Sr2HfZrO6 (Pm)

Sr2HfZrO6 was derived from SrTiO3 (P21/m) by replacing 50% of the Ti by Zr in an ordered pattern, then replacing Ti by Hf.

How was it computed?
The DFT code relaxed the cell in r2SCAN, with the DFT code's soft PAW datasets, plane waves to 500 eV, Gaussian smearing of 0.1 eV. A copy was also relaxed with the hybrid HSE06, PBEsol and the machine-learned potential SevenNet-0.

Computing times, on virtual CPUs of a shared AMD EPYC server
Method | k-points | One run
r2SCAN | 6×9×4 | 2.4 min on 1 CPU
PBEsol | 6×9×4 | 95 s on 1 CPU
r2SCAN+rVV10 | 6×9×4 | 85 s on 1 CPU
r2SCANh | 3×4×2 | 1.8 min on 1 CPU
HSE06 | 6×9×4 | 78 s on 6 CPUs
SevenNet-0 | n/a | under 1 s on 1 CPU
One run is the wall time to compute the 10-atom cell from scratch, at fixed geometry with those k-points, plus any analysis of its bands, orbitals and charges, which differs between methods. Semilocal runs correct the energies, forces and stresses of r2SCANh for a coarse k-mesh, and a single run's time leaves them out.

Where are the atoms?
The crystal is monoclinic (Pm). Its primitive cell in extended XYZ format, in Å:
10
Lattice="-2.206 0 -5.5901 0 -3.9017 0 -6.2735 0 5.6619" pbc="T T T"
O -4.379 -2.926 2.564
O -4.09 -0.975 -2.504
O -1.992 -2.926 -2.685
O -6.502 -0.975 2.799
O -6.407 -2.926 0.137
O -2.092 -0.975 -0.076
Zr -6.258 -2.926 2.039
Hf -2.219 -0.975 -1.971
Sr -2.187 -2.926 1.496
Sr -6.272 -0.975 -1.44

Sr has 6 O at 2.43 to 2.79 Å; Hf has 5 O at 1.90 to 2.18 Å; Zr has 5 O at 1.91 to 2.22 Å.

What does the calculation predict?
Property | r2SCAN | HSE06 | PBEsol | SevenNet-0
Band gap (eV) | 4.19 | 5.19 | 3.73 | n/a
Formation energy (eV/atom) | −3.465 | −3.317 | −3.258 | −3.241
Volume per atom (Å³) | 18.56 | 18.60 | 18.25 | 19.07
Bulk modulus (GPa) | n/a | n/a | 73 | 38
Harmonic-mean electron mass (m_e) | 0.549 | 0.545 | 0.542 | n/a
Shear modulus (GPa) | n/a | n/a | 30 | 24

In r2SCAN the gap is direct; the valence edge is mainly O p; the conduction edge is mainly Sr s and O s.

What is known of its stability?
At 0 K, r2SCAN finds no imaginary vibration at the zone centre.